Relaxed structures: NiTa2O6

In NiTa2O6, one Ta atom in 8 was replaced by Sc, In or Bi. All runs used one cell of 36 atoms, in which the atoms and the lattice relaxed.

Sc substituting for Ta in NiTa2O6 (P42/mnm), 1 in 8, spin-polarized, relaxed in r2SCAN:
36
Lattice="4.7304 4.7304 0 4.6868 -4.6868 0 -4.7086 -0.0218 -9.0593" pbc="T T T"
Ni 4.709 0.022 -9.057
O 1.443 -3.244 -9.024
O 3.244 -1.443 -9.024
O 3.768 0.962 -7.685
O 0.962 3.768 -7.685
Ta 2.343 -2.343 -7.484
O 0.94 -0.94 -7.495
O -0.94 0.94 -7.495
Ta 2.365 2.365 -7.537
O -1.412 -1.412 -6.126
Ta 0 0 -6.086
Sc 4.709 0.022 -6.075
O 1.412 1.412 -6.126
O 1.464 -3.223 -5.972
O 3.223 -1.464 -5.972
Ni 2.343 -2.343 -4.528
O 0.893 -0.893 -4.514
O 5.643 -0.913 -4.455
O -0.893 0.893 -4.514
O 3.774 0.956 -4.455
Ni 2.365 2.365 -4.495
Ta 4.709 0.022 -3.103
O 3.246 -1.441 -3.041
Ta 0 0 -3.014
O 6.171 1.484 -3.041
O 1.392 1.392 -2.924
O 3.339 3.339 -2.924
O 5.651 -0.921 -1.576
O 3.766 0.964 -1.576
O 3.772 -3.772 -1.467
Ta 2.343 -2.343 -1.494
O 0.915 -0.915 -1.467
Ta 2.365 2.365 -1.501
O 3.256 -1.431 -0.048
Ni 4.709 0.022 -0.039
O 6.161 1.474 -0.048

Sc substituting for Ta in NiTa2O6 (P42/mnm), 1 in 8, spin-polarized, relaxed in r2SCAN+rVV10:
36
Lattice="4.7138 4.7138 0 4.6721 -4.6721 0 -4.6929 -0.0208 -9.0468" pbc="T T T"
O 1.435 -3.237 -9.012
O 3.237 -1.435 -9.012
Ni -4.693 -0.021 -9.045
O 3.755 0.959 -7.675
O 0.959 3.755 -7.675
Ta 2.336 -2.336 -7.473
O 0.936 -0.936 -7.49
O -0.936 0.936 -7.49
Ta 2.357 2.357 -7.527
O -1.407 -1.407 -6.11
Ta 0 0 -6.076
Sc 4.693 0.021 -6.07
O 1.407 1.407 -6.11
O 1.458 -3.214 -5.96
O 3.214 -1.458 -5.96
Ni 2.336 -2.336 -4.522
O 0.894 -0.894 -4.508
O 5.627 -0.914 -4.451
O -0.894 0.894 -4.508
O 3.759 0.955 -4.451
Ni 2.357 2.357 -4.491
Ta 4.693 0.021 -3.101
O 3.236 -1.436 -3.04
Ta 0 0 -3.01
O 6.15 1.478 -3.04
O 1.389 1.389 -2.924
O 3.325 3.325 -2.924
O 5.631 -0.917 -1.57
O 3.755 0.959 -1.57
O 3.76 -3.76 -1.464
Ta 2.336 -2.336 -1.491
O 0.912 -0.912 -1.464
Ta 2.357 2.357 -1.495
O 3.249 -1.423 -0.047
Ni 4.693 0.021 -0.038
O 6.137 1.465 -0.047

In substituting for Ta in NiTa2O6 (P42/mnm), 1 in 8, spin-polarized, relaxed in r2SCAN:
36
Lattice="4.7358 4.7358 0 4.6936 -4.6936 0 -4.7147 -0.0211 -9.0893" pbc="T T T"
O 1.446 -3.247 -9.06
O 3.247 -1.446 -9.06
O 3.765 0.97 -7.741
O 0.97 3.765 -7.741
Ta 2.368 2.368 -7.566
Ta 2.347 -2.347 -7.525
O 0.94 -0.94 -7.522
O -0.94 0.94 -7.522
O -1.415 -1.415 -6.146
Ta 0 0 -6.106
In 4.715 0.021 -6.087
O 1.415 1.415 -6.146
O 1.484 -3.21 -5.992
O 3.21 -1.484 -5.992
Ni 2.347 -2.347 -4.536
O 0.892 -0.892 -4.535
O -0.892 0.892 -4.535
Ni 2.368 2.368 -4.495
O 5.679 -0.944 -4.416
O 3.75 0.986 -4.416
Ta 4.715 0.021 -3.086
O 3.255 -1.439 -3.048
Ta 0 0 -3.028
O 6.175 1.481 -3.048
O 1.395 1.395 -2.927
O 3.341 3.341 -2.927
O 5.656 -0.92 -1.571
O 3.773 0.963 -1.571
O 3.772 -3.772 -1.502
Ta 2.347 -2.347 -1.502
O 0.922 -0.922 -1.502
Ta 2.368 2.368 -1.506
O 3.259 -1.435 -0.054
O 6.17 1.477 -0.054
Ni 0 0 -0.025
Ni 4.715 0.021 -0.029

In substituting for Ta in NiTa2O6 (P42/mnm), 1 in 8, spin-polarized, relaxed in PBEsol:
36
Lattice="4.7249 4.7249 0 4.6854 -4.6854 0 -4.7051 -0.0198 -9.0403" pbc="T T T"
O 1.435 -3.25 -9.016
O 3.25 -1.435 -9.016
O 3.754 0.971 -7.707
O 0.971 3.754 -7.707
Ta 2.343 -2.343 -7.488
O 0.936 -0.936 -7.498
O -0.936 0.936 -7.498
Ta 2.362 2.362 -7.516
O -1.414 -1.414 -6.09
Ta 0 0 -6.073
In 4.705 0.02 -6.055
O 1.414 1.414 -6.09
O 1.482 -3.203 -5.956
O 3.203 -1.482 -5.956
Ni 2.343 -2.343 -4.505
O 0.897 -0.897 -4.514
O -0.897 0.897 -4.514
Ni 2.362 2.362 -4.468
O 5.684 -0.959 -4.384
O 3.727 0.998 -4.384
Ta 4.705 0.02 -3.066
O 3.251 -1.435 -3.035
Ta 0 0 -3.01
O 6.159 1.474 -3.035
O 1.398 1.398 -2.931
O 3.327 3.327 -2.931
O 3.764 -3.764 -1.5
Ta 2.343 -2.343 -1.493
O 0.921 -0.921 -1.5
O 5.64 -0.915 -1.546
O 3.77 0.955 -1.546
Ta 2.362 2.362 -1.504
O 3.262 -1.423 -0.051
O 6.148 1.463 -0.051
Ni 0 0 -0.03
Ni 4.705 0.02 -0.019

In substituting for Ta in NiTa2O6 (P42/mnm), 1 in 8, spin-polarized, relaxed in r2SCAN+rVV10:
36
Lattice="4.7185 4.7185 0 4.679 -4.679 0 -4.6988 -0.0197 -9.0769" pbc="T T T"
O 1.438 -3.241 -9.048
O 3.241 -1.438 -9.048
O 3.753 0.966 -7.733
O 0.966 3.753 -7.733
Ta 2.359 2.359 -7.556
Ta 2.34 -2.34 -7.513
O 0.936 -0.936 -7.516
O -0.936 0.936 -7.516
O -1.411 -1.411 -6.131
Ta 0 0 -6.095
In 4.699 0.02 -6.08
O 1.411 1.411 -6.131
O 1.478 -3.201 -5.981
O 3.201 -1.478 -5.981
Ni 2.34 -2.34 -4.528
O 0.892 -0.892 -4.529
O -0.892 0.892 -4.529
Ni 2.359 2.359 -4.49
O 5.663 -0.945 -4.413
O 3.734 0.984 -4.413
Ta 4.699 0.02 -3.084
O 3.244 -1.435 -3.046
Ta 0 0 -3.025
O 6.153 1.474 -3.046
O 1.392 1.392 -2.928
O 3.327 3.327 -2.928
O 5.636 -0.918 -1.566
O 3.761 0.957 -1.566
O 3.761 -3.761 -1.497
Ta 2.34 -2.34 -1.499
O 0.918 -0.918 -1.497
Ta 2.359 2.359 -1.502
O 3.252 -1.427 -0.053
O 6.146 1.467 -0.053
Ni 0 0 -0.025
Ni 4.699 0.02 -0.028

Bi substituting for Ta in NiTa2O6 (P42/mnm), 1 in 8, spin-polarized, relaxed in r2SCAN:
36
Lattice="4.7456 4.7456 0 4.7336 -4.7336 0 -4.7396 -0.006 -9.1618" pbc="T T T"
Ni 0 0 -9.14
Ta 2.367 -2.367 -7.658
O 3.777 0.969 -7.707
O 0.969 3.777 -7.707
O 0.955 -0.955 -7.572
O -0.955 0.955 -7.572
Ta 2.373 2.373 -7.633
O -1.416 -1.416 -6.194
O 1.416 1.416 -6.194
O 1.463 -3.271 -6.146
O 3.271 -1.463 -6.146
Ta 0 0 -6.132
Bi 4.74 0.006 -6.116
Ni 2.367 -2.367 -4.554
O 0.897 -0.897 -4.586
O -0.897 0.897 -4.586
Ni 2.373 2.373 -4.573
O 5.676 -0.93 -4.478
O 3.804 0.942 -4.478
O 3.33 -1.403 -2.962
Ta 0 0 -3.047
Ta 4.74 0.006 -2.966
O 1.41 1.41 -2.969
O 6.149 1.415 -2.962
O 3.336 3.336 -2.969
O 3.774 -3.774 -1.616
O 0.959 -0.959 -1.616
O 5.702 -0.956 -1.562
O 3.777 0.968 -1.562
Ta 2.373 2.373 -1.559
Ta 2.367 -2.367 -1.542
O 3.272 -1.462 -0.011
Ni 0 0 -0.049
O 1.472 1.472 -0.007
O 6.208 1.474 -0.011
O 3.274 3.274 -0.007

Bi substituting for Ta in NiTa2O6 (P42/mnm), 1 in 8, spin-polarized, relaxed in PBEsol:
36
Lattice="4.7443 4.7443 0 4.7264 -4.7264 0 -4.7353 -0.009 -9.0982" pbc="T T T"
Ni 0 0 -9.083
O 3.775 0.969 -7.701
O 0.969 3.775 -7.701
Ta 2.363 -2.363 -7.609
Ta 2.372 2.372 -7.582
O 0.951 -0.951 -7.534
O -0.951 0.951 -7.534
O 1.476 -3.25 -6.073
O 3.25 -1.476 -6.073
O -1.418 -1.418 -6.14
Ta 0 0 -6.097
Bi 4.735 0.009 -6.074
O 1.418 1.418 -6.14
O 0.903 -0.903 -4.556
O -0.903 0.903 -4.556
Ni 2.363 -2.363 -4.519
Ni 2.372 2.372 -4.532
O 5.689 -0.945 -4.418
O 3.782 0.962 -4.418
O 3.324 -1.402 -2.955
Ta 0 0 -3.027
O 1.409 1.409 -2.958
O 6.146 1.42 -2.955
O 3.336 3.336 -2.958
Ta 4.735 0.009 -2.943
O 3.771 -3.771 -1.595
O 0.956 -0.956 -1.595
Ta 2.372 2.372 -1.555
Ta 2.363 -2.363 -1.536
O 5.696 -0.952 -1.529
O 3.774 0.97 -1.529
Ni 0 0 -0.058
O 3.277 -1.45 -0.016
O 1.463 1.463 -0.003
O 6.194 1.468 -0.016
O 3.282 3.282 -0.003

Bi substituting for Ta in NiTa2O6 (P42/mnm), 1 in 8, spin-polarized, relaxed in r2SCAN+rVV10:
36
Lattice="4.729 4.729 0 4.718 -4.718 0 -4.7235 -0.0055 -9.1495" pbc="T T T"
Ni 0 0 -9.129
O 3.765 0.964 -7.699
O 0.964 3.765 -7.699
Ta 2.359 -2.359 -7.65
O 0.951 -0.951 -7.565
O -0.951 0.951 -7.565
Ta 2.364 2.364 -7.624
O -1.412 -1.412 -6.18
O 1.412 1.412 -6.18
O 1.459 -3.259 -6.134
O 3.259 -1.459 -6.134
Ta 0 0 -6.123
Bi 4.723 0.005 -6.108
O 0.898 -0.898 -4.58
O -0.898 0.898 -4.58
Ni 2.364 2.364 -4.567
Ni 2.359 -2.359 -4.546
O 5.66 -0.931 -4.472
O 3.787 0.942 -4.472
O 3.318 -1.4 -2.963
Ta 0 0 -3.044
Ta 4.723 0.005 -2.965
O 1.405 1.405 -2.97
O 6.129 1.411 -2.963
O 3.323 3.323 -2.97
O 3.763 -3.763 -1.61
O 0.955 -0.955 -1.61
O 5.682 -0.953 -1.556
O 3.765 0.964 -1.556
Ta 2.364 2.364 -1.557
Ta 2.359 -2.359 -1.538
O 3.265 -1.453 -0.011
Ni 0 0 -0.05
O 1.463 1.463 -0.007
O 6.182 1.464 -0.011
O 3.266 3.266 -0.007
